Relaxed structures: NiAsS

Films of NiAsS with (010) faces were cut to different thicknesses. Each has the bulk's composition, and bare surfaces. The in-plane lattice was held at the bulk's, and all atoms relaxed.

NiAsS (Pca21), relaxed in r2SCAN+rVV10:
{"group": "Pca2_1", "cell": {"a": 5.656, "b": 5.657, "c": 5.645}, "sites": [["As", "4a", 0.1191, 0.6298, 0.6179], ["Ni", "4a", 0.0055, 0.2409, 0.5], ["S", "4a", 0.1155, 0.1323, 0.8836]]}

The (010) surface of NiAsS (Pca21), 5.6 Å film, relaxed in r2SCAN:
12
Lattice="5.6669 0 0 0 5.677 0 0 0 17.178" pbc="T T F"
As 4.92 3.596 6.558
As 2.087 4.919 6.558
Ni 2.879 2.878 7.407
Ni 0.046 5.637 7.407
S 3.526 0.676 7.654
S 0.692 2.162 7.654
S 3.526 3.515 9.524
S 0.692 5.001 9.524
Ni 2.879 0.04 9.771
Ni 0.046 2.799 9.771
As 4.92 0.758 10.62
As 2.087 2.081 10.62

The (010) surface of NiAsS (Pca21), 5.6 Å film, relaxed in PBEsol:
12
Lattice="5.6023 0 0 0 5.6102 0 0 0 17.178" pbc="T T F"
As 4.854 3.575 6.576
As 2.053 4.841 6.576
Ni 2.841 2.819 7.432
Ni 0.039 5.597 7.432
S 3.501 0.676 7.677
S 0.7 2.129 7.677
S 3.501 3.481 9.501
S 0.7 4.934 9.501
Ni 2.841 0.014 9.746
Ni 0.039 2.792 9.746
As 4.854 0.77 10.602
As 2.053 2.036 10.602

The (010) surface of NiAsS (Pca21), 5.6 Å film, relaxed in r2SCAN+rVV10:
12
Lattice="5.6449 0 0 0 5.6558 0 0 0 17.178" pbc="T T F"
As 4.901 3.583 6.555
As 2.078 4.901 6.555
Ni 2.866 2.864 7.408
Ni 0.044 5.619 7.408
S 3.514 0.675 7.661
S 0.692 2.152 7.661
S 3.514 3.503 9.517
S 0.692 4.98 9.517
Ni 2.866 0.036 9.77
Ni 0.044 2.792 9.77
As 4.901 0.755 10.623
As 2.078 2.073 10.623

The (010) surface of NiAsS (Pca21), 11.2 Å film, relaxed in r2SCAN:
24
Lattice="5.6669 0 0 0 5.677 0 0 0 22.7913" pbc="T T F"
As 4.875 3.577 6.444
As 2.041 4.938 6.444
Ni 2.801 2.867 7.317
Ni 5.635 5.648 7.317
S 3.46 0.645 7.623
S 0.626 2.194 7.623
S 3.565 3.512 9.328
S 0.732 5.003 9.328
Ni 0.058 2.873 9.945
Ni 2.891 5.642 9.945
As 5.058 0.673 10.627
As 2.225 2.166 10.627
As 5.058 3.511 12.164
As 2.225 5.004 12.164
Ni 0.058 0.035 12.846
Ni 2.891 2.804 12.846
S 3.565 0.674 13.464
S 0.732 2.165 13.464
S 3.46 3.483 15.168
S 0.626 5.032 15.168
Ni 2.801 0.029 15.474
Ni 5.635 2.81 15.474
As 4.875 0.739 16.347
As 2.041 2.1 16.347

The (010) surface of NiAsS (Pca21), 11.2 Å film, relaxed in PBEsol:
24
Lattice="5.6023 0 0 0 5.6102 0 0 0 22.7913" pbc="T T F"
As 4.794 3.558 6.498
As 1.993 4.858 6.498
Ni 2.755 2.808 7.387
Ni 5.556 5.607 7.387
S 3.421 0.644 7.692
S 0.62 2.161 7.692
S 3.553 3.486 9.341
S 0.752 4.929 9.341
Ni 0.066 2.848 9.941
Ni 2.868 5.567 9.941
As 5.001 0.678 10.65
As 2.2 2.127 10.65
As 5.001 3.483 12.141
As 2.2 4.932 12.141
Ni 0.066 0.043 12.85
Ni 2.868 2.762 12.85
S 3.553 0.681 13.45
S 0.752 2.124 13.45
S 3.421 3.449 15.1
S 0.62 4.966 15.1
Ni 2.755 0.003 15.404
Ni 5.556 2.802 15.404
As 4.794 0.753 16.294
As 1.993 2.053 16.294

The (010) surface of NiAsS (Pca21), 11.2 Å film, relaxed in r2SCAN+rVV10:
24
Lattice="5.6449 0 0 0 5.6558 0 0 0 22.7913" pbc="T T F"
As 4.854 3.564 6.452
As 2.032 4.92 6.452
Ni 2.788 2.853 7.331
Ni 5.611 5.63 7.331
S 3.447 0.644 7.642
S 0.625 2.184 7.642
S 3.556 3.502 9.332
S 0.734 4.982 9.332
Ni 0.058 2.863 9.947
Ni 2.88 5.62 9.947
As 5.037 0.673 10.632
As 2.214 2.155 10.632
As 5.037 3.501 12.159
As 2.214 4.983 12.159
Ni 0.058 0.036 12.844
Ni 2.88 2.792 12.844
S 3.556 0.674 13.459
S 0.734 2.154 13.459
S 3.447 3.472 15.15
S 0.625 5.012 15.15
Ni 2.788 0.025 15.46
Ni 5.611 2.802 15.46
As 4.854 0.736 16.339
As 2.032 2.092 16.339

The (010) surface of NiAsS (Pca21), 16.8 Å film, relaxed in r2SCAN:
36
Lattice="5.6669 0 0 0 5.677 0 0 0 28.4047" pbc="T T F"
As 4.874 3.574 6.418
As 2.041 4.941 6.418
Ni 2.8 2.866 7.286
Ni 5.633 5.649 7.286
S 3.462 0.648 7.596
S 0.628 2.191 7.596
S 3.558 3.512 9.298
S 0.725 5.003 9.298
Ni 0.059 2.863 9.912
Ni 2.892 5.652 9.912
As 5.051 0.669 10.602
As 2.217 2.17 10.602
As 5.011 3.517 12.106
As 2.178 4.998 12.106
Ni 0.001 0.042 12.837
Ni 2.834 2.797 12.837
S 3.494 0.645 13.451
S 0.661 2.194 13.451
S 3.494 3.483 14.954
S 0.661 5.032 14.954
Ni 0.001 2.88 15.567
Ni 2.834 5.635 15.567
As 5.011 0.679 16.298
As 2.178 2.16 16.298
As 5.051 3.507 17.802
As 2.217 5.008 17.802
Ni 0.059 0.025 18.492
Ni 2.892 2.814 18.492
S 3.558 0.674 19.107
S 0.725 2.165 19.107
S 3.462 3.486 20.808
S 0.628 5.029 20.808
Ni 2.8 0.028 21.119
Ni 5.633 2.811 21.119
As 4.874 0.736 21.986
As 2.041 2.103 21.986

The (010) surface of NiAsS (Pca21), 16.8 Å film, relaxed in PBEsol:
36
Lattice="5.6023 0 0 0 5.6102 0 0 0 28.4047" pbc="T T F"
As 4.792 3.552 6.502
As 1.991 4.863 6.502
Ni 2.75 2.809 7.384
Ni 5.552 5.607 7.384
S 3.42 0.647 7.695
S 0.619 2.158 7.695
S 3.544 3.486 9.34
S 0.742 4.929 9.34
Ni 0.064 2.839 9.938
Ni 2.865 5.577 9.938
As 4.991 0.675 10.653
As 2.19 2.13 10.653
As 4.944 3.493 12.112
As 2.143 4.923 12.112
Ni 0.004 0.057 12.87
Ni 2.805 2.748 12.87
S 3.478 0.648 13.47
S 0.676 2.157 13.47
S 3.478 3.453 14.935
S 0.676 4.962 14.935
Ni 0.004 2.862 15.534
Ni 2.805 5.553 15.534
As 4.944 0.688 16.293
As 2.143 2.117 16.293
As 4.991 3.48 17.751
As 2.19 4.935 17.751
Ni 0.064 0.033 18.466
Ni 2.865 2.772 18.466
S 3.544 0.681 19.065
S 0.742 2.124 19.065
S 3.42 3.452 20.71
S 0.619 4.963 20.71
Ni 2.75 0.004 21.021
Ni 5.552 2.802 21.021
As 4.792 0.747 21.903
As 1.991 2.058 21.903

The (010) surface of NiAsS (Pca21), 16.8 Å film, relaxed in r2SCAN+rVV10:
36
Lattice="5.6449 0 0 0 5.6558 0 0 0 28.4047" pbc="T T F"
As 4.853 3.56 6.436
As 2.031 4.923 6.436
Ni 2.786 2.853 7.309
Ni 5.608 5.631 7.309
S 3.448 0.647 7.625
S 0.626 2.181 7.625
S 3.549 3.502 9.311
S 0.727 4.982 9.311
Ni 0.06 2.853 9.923
Ni 2.882 5.63 9.923
As 5.03 0.669 10.616
As 2.208 2.159 10.616
As 4.988 3.507 12.109
As 2.166 4.976 12.109
Ni 0 0.044 12.844
Ni 2.823 2.784 12.844
S 3.484 0.644 13.455
S 0.661 2.183 13.455
S 3.484 3.472 14.949
S 0.661 5.011 14.949
Ni 0 2.872 15.561
Ni 2.823 5.612 15.561
As 4.988 0.679 16.295
As 2.166 2.148 16.295
As 5.03 3.497 17.788
As 2.208 4.986 17.788
Ni 0.06 0.025 18.482
Ni 2.882 2.802 18.482
S 3.549 0.674 19.094
S 0.727 2.154 19.094
S 3.448 3.475 20.78
S 0.626 5.009 20.78
Ni 2.786 0.025 21.096
Ni 5.608 2.803 21.096
As 4.853 0.732 21.969
As 2.031 2.096 21.969
